Relaxed structures: Sc2Mn3Zn4

In Sc2Mn3Zn4, a fraction x of the Zn atoms was replaced by Cd. Every composition used one cell of 9 atoms with 4 of these sites, and the atoms and the lattice relaxed.

Sc2Mn3Zn4 (Fmmm), relaxed in r2SCAN:
{"group": "Fmmm", "cell": {"a": 4.762, "b": 8.352, "c": 12.931}, "sites": [["Mn", "4a", 0, 0, 0], ["Mn", "8e", 0.25, 0.25, 0], ["Sc", "8i", 0, 0, 0.3831], ["Zn", "16m", 0, 0.1623, 0.1701]]}

Sc2Mn3Zn4 (Fmmm), relaxed in PBEsol:
{"group": "Fmmm", "cell": {"a": 4.751, "b": 8.281, "c": 12.821}, "sites": [["Mn", "4a", 0, 0, 0], ["Mn", "8e", 0.25, 0.25, 0], ["Sc", "8i", 0, 0, 0.3831], ["Zn", "16m", 0, 0.1619, 0.1702]]}

Sc2Mn3Zn4 (Fmmm), relaxed in r2SCAN+rVV10:
{"group": "Fmmm", "cell": {"a": 4.742, "b": 8.33, "c": 12.877}, "sites": [["Mn", "4a", 0, 0, 0], ["Mn", "8e", 0.25, 0.25, 0], ["Sc", "8i", 0, 0, 0.3828], ["Zn", "16m", 0, 0.1621, 0.1705]]}

Sc2Mn3Zn4 (Fmmm), relaxed in HSE06:
{"group": "Fmmm", "cell": {"a": 4.742, "b": 8.413, "c": 13.11}, "sites": [["Mn", "4a", 0, 0, 0], ["Mn", "8e", 0.25, 0.25, 0], ["Sc", "8i", 0, 0, 0.3864], ["Zn", "16m", 0, 0.1618, 0.1708]]}

Sc2Mn3Zn3Cd (Cm), unstable to distortion according to a learned potential, relaxed in PBEsol:
{"group": "Cm", "cell": {"a": 8.381, "b": 4.783, "c": 7.753, "beta": 121.93}, "sites": [["Cd", "2a", 0.3366, 0, 0.3573], ["Mn", "2a", 0.4977, 0.5, 0.9949], ["Mn", "4b", 0.2477, 0.2519, 0.9954], ["Sc", "2a", 0.1082, 0.5, 0.2226], ["Sc", "2a", 0.3872, 0, 0.7727], ["Zn", "2a", 0.1803, 0.5, 0.6698], ["Zn", "2a", 0.4962, 0.5, 0.6614], ["Zn", "2a", 0.4983, 0.5, 0.3307]]}

Sc2Mn3Zn3Cd (Cm), unstable to distortion according to a learned potential, relaxed in r2SCAN+rVV10:
{"group": "Cm", "cell": {"a": 8.43, "b": 4.781, "c": 7.789, "beta": 122.0}, "sites": [["Cd", "2a", 0.3371, 0, 0.3579], ["Mn", "2a", 0.4976, 0.5, 0.9948], ["Mn", "4b", 0.2478, 0.2519, 0.9954], ["Sc", "2a", 0.1087, 0.5, 0.2233], ["Sc", "2a", 0.3866, 0, 0.772], ["Zn", "2a", 0.1798, 0.5, 0.6693], ["Zn", "2a", 0.4958, 0.5, 0.6606], ["Zn", "2a", 0.4989, 0.5, 0.3314]]}

Sc2Mn3Zn2Cd2 (Fmm2), relaxed in PBEsol:
{"group": "Fmm2", "cell": {"a": 4.816, "b": 13.53, "c": 8.448}, "sites": [["Cd", "8c", 0, 0.1785, 0.1619], ["Mn", "4a", 0, 0, 0.0008], ["Mn", "8d", 0.2473, 0, 0.7498], ["Sc", "8c", 0, 0.1087, 0.4989], ["Zn", "8c", 0, 0.1588, 0.839]]}

Sc2Mn3Zn2Cd2 (Fmm2), relaxed in r2SCAN+rVV10:
{"group": "Fmm2", "cell": {"a": 4.825, "b": 13.568, "c": 8.497}, "sites": [["Cd", "8c", 0, 0.1786, 0.162], ["Mn", "4a", 0, 0, 0.0005], ["Mn", "8d", 0.2468, 0, 0.7501], ["Sc", "8c", 0, 0.1091, 0.4988], ["Zn", "8c", 0, 0.1592, 0.8389]]}

Sc2Mn3Zn2Cd2 (Fmm2), relaxed in HSE06:
{"group": "Fmm2", "cell": {"a": 4.837, "b": 13.796, "c": 8.555}, "sites": [["Cd", "8c", 0, 0.179, 0.161], ["Mn", "4a", 0, 0, 0.0005], ["Mn", "8d", 0.2465, 0, 0.7513], ["Sc", "8c", 0, 0.1061, 0.4991], ["Zn", "8c", 0, 0.1602, 0.8383]]}

Sc2Mn3ZnCd3 (Cm), relaxed in PBEsol:
{"group": "Cm", "cell": {"a": 8.561, "b": 4.835, "c": 8.025, "beta": 120.47}, "sites": [["Cd", "2a", 0.0031, 0, 0.3498], ["Cd", "2a", 0.1742, 0.5, 0.6493], ["Cd", "2a", 0.3221, 0, 0.3406], ["Mn", "2a", 0.496, 0.5, 0.9942], ["Mn", "4b", 0.2484, 0.2495, 0.9958], ["Sc", "2a", 0.0964, 0.5, 0.2037], ["Sc", "2a", 0.3979, 0, 0.7834], ["Zn", "2a", 0.0134, 0, 0.6875]]}

Sc2Mn3ZnCd3 (Cm), relaxed in r2SCAN+rVV10:
{"group": "Cm", "cell": {"a": 8.616, "b": 4.848, "c": 8.05, "beta": 120.58}, "sites": [["Cd", "2a", 0.0036, 0, 0.3501], ["Cd", "2a", 0.1741, 0.5, 0.6488], ["Cd", "2a", 0.3228, 0, 0.3421], ["Mn", "2a", 0.4966, 0.5, 0.9942], ["Mn", "4b", 0.248, 0.2488, 0.9956], ["Sc", "2a", 0.0971, 0.5, 0.2047], ["Sc", "2a", 0.3974, 0, 0.7829], ["Zn", "2a", 0.0124, 0, 0.686]]}

Sc2Mn3ZnCd3 (Cm), relaxed in HSE06:
{"group": "Cm", "cell": {"a": 8.664, "b": 4.867, "c": 8.121, "beta": 119.78}, "sites": [["Cd", "2a", 0.002, 0, 0.3485], ["Cd", "2a", 0.1745, 0.5, 0.6461], ["Cd", "2a", 0.3233, 0, 0.3458], ["Mn", "2a", 0.4971, 0.5, 0.9937], ["Mn", "4b", 0.2472, 0.2482, 0.9959], ["Sc", "2a", 0.095, 0.5, 0.1996], ["Sc", "2a", 0.3998, 0, 0.7891], ["Zn", "2a", 0.0141, 0, 0.6854]]}

Sc2Mn3Cd4 (Fmmm), spin-polarized, relaxed in PBEsol (doubtful):
{"group": "Fmmm", "cell": {"a": 5.045, "b": 8.765, "c": 14.09}, "sites": [["Cd", "16m", 0, 0.1605, 0.1691], ["Mn", "4a", 0, 0, 0], ["Mn", "8e", 0.25, 0.25, 0], ["Sc", "8i", 0, 0, 0.3954]]}

Sc2Mn3Cd4 (Fmmm), spin-polarized, relaxed in r2SCAN+rVV10:
{"group": "Fmmm", "cell": {"a": 5.223, "b": 9.443, "c": 13.954}, "sites": [["Cd", "16m", 0, 0.1556, 0.1736], ["Mn", "4a", 0, 0, 0], ["Mn", "8e", 0.25, 0.25, 0], ["Sc", "8i", 0, 0, 0.3892]]}

Sc2Mn3Cd4 (Fmmm), spin-polarized, relaxed in HSE06:
{"group": "Fmmm", "cell": {"a": 5.436, "b": 9.752, "c": 14.044}, "sites": [["Cd", "16m", 0, 0.154, 0.1748], ["Mn", "4a", 0, 0, 0], ["Mn", "8e", 0.25, 0.25, 0], ["Sc", "8i", 0, 0, 0.3895]]}
